Relaxed structures: TaNi2

In TaNi2, every Ni atom was replaced by As or Mo. Each began in the structure of TaNi2, and the atoms and the lattice relaxed within its symmetry.

TaMo2 (I4/mmm), held on the lattice of TaNi2, relaxed in PBEsol (our DFT code):
{"group": "I4/mmm", "cell": {"a": 3.135, "c": 7.796}, "sites": [["Mo", "4e", 0, 0, 0.3314], ["Ta", "2a", 0, 0, 0]]}

TaMo2 (I4/mmm), held on the lattice of TaNi2, relaxed in PBE (GPAW):
{"group": "I4/mmm", "cell": {"a": 3.175, "c": 7.903}, "sites": [["Mo", "4e", 0, 0, 0.3314], ["Ta", "2a", 0, 0, 0]]}

TaMo2 (I4/mmm), held on the lattice of TaNi2, relaxed in r2SCAN (our DFT code):
{"group": "I4/mmm", "cell": {"a": 3.145, "c": 7.825}, "sites": [["Mo", "4e", 0, 0, 0.3314], ["Ta", "2a", 0, 0, 0]]}
